Relaxed structures: ZrTaTi2Si4

In ZrTaTi2Si4, every Zr atom was replaced by Nb or Hf. Each began in the structure of ZrTaTi2Si4, and the atoms and the lattice relaxed within its symmetry.

ZrTaTi2Si4 (Pmm2), unstable to distortion according to a learned potential, relaxed in PBEsol (VASP):
{"group": "Pmm2", "cell": {"a": 3.643, "b": 7.583, "c": 4.441}, "sites": [["Si", "2g", 0, 0.2562, 0.5507], ["Si", "2h", 0.5, 0.2563, 0.0537], ["Ta", "1b", 0, 0.5, 0.049], ["Ti", "1c", 0.5, 0, 0.5493], ["Ti", "1d", 0.5, 0.5, 0.5497], ["Zr", "1a", 0, 0, 0.0492]]}

HfTaTi2Si4 (Pmmm), unstable to distortion according to a learned potential, relaxed in PBEsol (VASP):
{"group": "Pmmm", "cell": {"a": 3.632, "b": 4.43, "c": 7.564}, "sites": [["Hf", "1e", 0, 0.5, 0], ["Si", "2q", 0, 0, 0.2544], ["Si", "2t", 0.5, 0.5, 0.2549], ["Ta", "1g", 0, 0.5, 0.5], ["Ti", "1b", 0.5, 0, 0], ["Ti", "1d", 0.5, 0, 0.5]]}
